Relaxed structures: Nb4AuAlC2

In Nb4AuAlC2, every Al atom was replaced by Si, Zn or Ga. Each began in the structure of Nb4AuAlC2, and the atoms and the lattice relaxed within its symmetry.

Nb4AuGaC2 (P-6m2), relaxed in PBEsol:
{"group": "P-6m2", "cell": {"a": 3.134, "c": 13.558}, "sites": [["Au", "1e", "2/3", "1/3", 0], ["C", "2h", "1/3", "2/3", 0.2518], ["Ga", "1b", 0, 0, 0.5], ["Nb", "2g", 0, 0, 0.1651], ["Nb", "2i", "2/3", "1/3", 0.3407]]}

Nb4AuZnC2 (P-6m2), held on the lattice of Nb4AuAlC2, relaxed in r2SCAN:
{"group": "P-6m2", "cell": {"a": 3.145, "c": 13.823}, "sites": [["Au", "1e", "2/3", "1/3", 0], ["C", "2h", "1/3", "2/3", 0.2528], ["Nb", "2g", 0, 0, 0.1654], ["Nb", "2i", "2/3", "1/3", 0.3391], ["Zn", "1b", 0, 0, 0.5]]}

Nb4AuZnC2 (P-6m2), held on the lattice of Nb4AuAlC2, relaxed in PBEsol:
{"group": "P-6m2", "cell": {"a": 3.123, "c": 13.74}, "sites": [["Au", "1e", "2/3", "1/3", 0], ["C", "2h", "1/3", "2/3", 0.2529], ["Nb", "2g", 0, 0, 0.1654], ["Nb", "2i", "2/3", "1/3", 0.339], ["Zn", "1b", 0, 0, 0.5]]}
